Relaxed structures: Th

In pure Th, a fraction x of the Th atoms was replaced by Y. Every composition used one cell of 4 atoms, and the atoms and the lattice relaxed.

Th (Fm-3m), relaxed in PBEsol (our DFT code):
{"group": "Fm-3m", "cell": {"a": 4.942}, "sites": [["Th", "4a", 0, 0, 0]]}

Th (Fm-3m), relaxed in optB88-vdW (VASP):
{"group": "Fm-3m", "cell": {"a": 5.048}, "sites": [["Th", "4a", 0, 0, 0]]}

Th (Fm-3m), relaxed in TPSS (VASP):
{"group": "Fm-3m", "cell": {"a": 5.024}, "sites": [["Th", "4a", 0, 0, 0]]}

YTh3 (Pm-3m), relaxed in PBEsol (our DFT code):
{"group": "Pm-3m", "cell": {"a": 4.958}, "sites": [["Th", "3c", 0, 0.5, 0.5], ["Y", "1a", 0, 0, 0]]}

YTh (P4/mmm), relaxed in r2SCAN (our DFT code):
{"group": "P4/mmm", "cell": {"a": 3.575, "c": 5.076}, "sites": [["Th", "1d", 0.5, 0.5, 0.5], ["Y", "1a", 0, 0, 0]]}

YTh (P4/mmm), relaxed in PBEsol (our DFT code):
{"group": "P4/mmm", "cell": {"a": 3.496, "c": 5.001}, "sites": [["Th", "1d", 0.5, 0.5, 0.5], ["Y", "1a", 0, 0, 0]]}

YTh (P4/mmm), relaxed in optB88-vdW (VASP):
{"group": "P4/mmm", "cell": {"a": 3.558, "c": 5.029}, "sites": [["Th", "1d", 0.5, 0.5, 0.5], ["Y", "1a", 0, 0, 0]]}

YTh (P4/mmm), relaxed in TPSS (VASP):
{"group": "P4/mmm", "cell": {"a": 3.55, "c": 5.048}, "sites": [["Th", "1d", 0.5, 0.5, 0.5], ["Y", "1a", 0, 0, 0]]}

Y3Th (Pm-3m), relaxed in PBEsol (our DFT code):
{"group": "Pm-3m", "cell": {"a": 4.964}, "sites": [["Th", "1b", 0.5, 0.5, 0.5], ["Y", "3d", 0, 0, 0.5]]}

Y (Fm-3m), relaxed in r2SCAN (our DFT code):
{"group": "Fm-3m", "cell": {"a": 5.097}, "sites": [["Y", "4a", 0, 0, 0]]}

Y (Fm-3m), relaxed in optB88-vdW (VASP):
{"group": "Fm-3m", "cell": {"a": 5.008}, "sites": [["Y", "4a", 0, 0, 0]]}

Y (Fm-3m), relaxed in TPSS (VASP):
{"group": "Fm-3m", "cell": {"a": 5.031}, "sites": [["Y", "4a", 0, 0, 0]]}
